Crystal record: MgLu2Ga (Fm-3m)

MgLu2Ga was modelled from MgIr2Al (Fm-3m) by replacing Ir by Lu, then replacing Al by Ga.

The geometry is from PBEsol (GPAW, 550 eV cutoff) under symmetry constraints. Values from the machine-learned potential MACE-MPA-0 and r2SCAN+rVV10 (VASP) follow a separate relaxation.

Computing times, on virtual CPUs of a shared server
Method | k-points | One run
PBEsol (GPAW) | 9×9×9 | 2.9 min on 2 CPUs
r2SCAN+rVV10 (VASP) | 9×9×9 | not given
MACE-MPA-0 | n/a | under 1 s on 1 CPU
One run is the wall time to compute the 4-atom cell from scratch, at fixed geometry with those k-points, plus any analysis of its bands, orbitals and charges, which differs between methods.

The density of states is a broadened average over interpolated bands, and can be 20% or more from the value at the Fermi level itself. The Fermi velocity is from interpolated bands, which at times puts it 10 to 20% too low.

The crystal is cubic (Fm-3m). Its primitive cell in extended XYZ format, in Å:
4
Lattice="0 3.5228 3.5228 3.5228 0 3.5228 3.5228 3.5228 0" pbc="T T T"
Mg 0 0 0
Ga 3.523 3.523 3.523
Lu 1.761 1.761 1.761
Lu 5.284 5.284 5.284

Property | Method and value
Formation energy (eV/atom) | PBEsol gives −0.301, MACE-MPA-0 gives −0.302
Volume per atom (Å³) | PBEsol gives 21.86, MACE-MPA-0 gives 23.16, r2SCAN+rVV10 gives 22.27
Bulk modulus (GPa) | PBEsol gives 62, MACE-MPA-0 gives 56, r2SCAN+rVV10 gives 59
Density of states at E_F (states/eV per atom) | PBEsol gives 0.59, r2SCAN+rVV10 gives 0.54
Shear modulus (GPa) | PBEsol gives 34, MACE-MPA-0 gives 29, r2SCAN+rVV10 gives 35
Mean Fermi velocity (10⁵ m/s) | PBEsol gives 4.0, r2SCAN+rVV10 gives 4.5

It has no band gap in PBEsol, and the states at the Fermi level are mainly Lu d.

At 0 K, MACE-MPA-0 finds no imaginary vibration in a supercell of 32 atoms.